Computed properties of La2OS2 (Ibam)

This crystal was modelled from La2OSe2 (Ibam) by replacing Se by S.

How was it computed?
The geometry is from HSE06 (our DFT code, 420 eV cutoff) under symmetry constraints. Values from r2SCAN (our DFT code) and the machine-learned potential MACE-MPA-0 follow a separate relaxation.

Computing times, on virtual CPUs of a shared AMD EPYC server
Method | k-points | One run
HSE06 (our DFT code) | 6×6×6 | 56 s on 6 CPUs
r2SCAN (our DFT code) | 6×6×6 | 75 s on 1 CPU
TM (VASP) | 6×6×6 | not given
r2SCAN+D3(BJ)-ATM (our DFT code) | 6×6×6 | 59 s on 2 CPUs
MACE-MPA-0 | n/a | under 1 s on 1 CPU
One run is the wall time to compute the 10-atom cell from scratch, at fixed geometry with those k-points, plus any analysis of its bands, orbitals and charges, which differs between methods.

The formation energy's elemental references include the S8 molecule.

Where are the atoms?
The crystal is orthorhombic (Ibam). Its primitive cell in POSCAR format:
La2OS2
1.0
-3.2739 5.7964 2.956
3.2739 -5.7964 2.956
3.2739 5.7964 -2.956
O S La
2 4 4
Direct
0.75 0.75 0
0.25 0.25 0
0.8554 0.6606 0.516
0.1446 0.3394 0.484
0.6446 0.1606 0.8052
0.3554 0.8394 0.1948
0.6071 0.7117 0.3188
0.3929 0.2883 0.6812
0.8929 0.2117 0.1046
0.1071 0.7883 0.8954

What is known of its stability?
At 0 K, PBEsol in our DFT code finds no imaginary vibration at the zone centre.

What does the calculation predict?
Band gap (eV): HSE06 gives 1.89, r2SCAN gives 1.45
Formation energy (eV/atom): HSE06 gives −2.865, r2SCAN gives −2.989, MACE-MPA-0 gives −2.731
Volume per atom (Å³): HSE06 gives 22.44, r2SCAN gives 22.60, MACE-MPA-0 gives 22.49
Bulk modulus (GPa): MACE-MPA-0 gives 80

In HSE06 the gap is indirect. Local-orbital LDA in the program CP2K disagrees on the band gap, giving 0.61 eV. PBEsol in our DFT code disagrees on the band gap, giving 0.85 eV.